Relaxed structures: HfZrTiN3

One point defect at a time was put into HfZrTiN3: Ti vacancy; Hf vacancy; C interstitial. The perfect cell has 24 atoms. Its lattice was held, and the atoms relaxed.

A neutral Ti vacancy in HfZrTiN3 (P3m1), 24-atom cell, relaxed in PBEsol (VASP):
{"group": "P3m1", "cell": {"a": 6.272, "c": 7.639}, "sites": [["Hf", "1c", "2/3", "1/3", 0.3325], ["Hf", "3d", 0.164, 0.328, 0.35], ["N", "1a", 0, 0, 0.1743], ["N", "1b", "1/3", "2/3", 0.5083], ["N", "1c", "2/3", "1/3", 0.816], ["N", "3d", 0.0009, 0.5004, 0.173], ["N", "3d", 0.1735, 0.3471, 0.8226], ["N", "3d", 0.3467, 0.1734, 0.5002], ["Ti", "3d", 0.0046, 0.5023, 0.6705], ["Zr", "1b", "1/3", "2/3", 0.003], ["Zr", "3d", 0.3278, 0.1639, 0.9829]]}
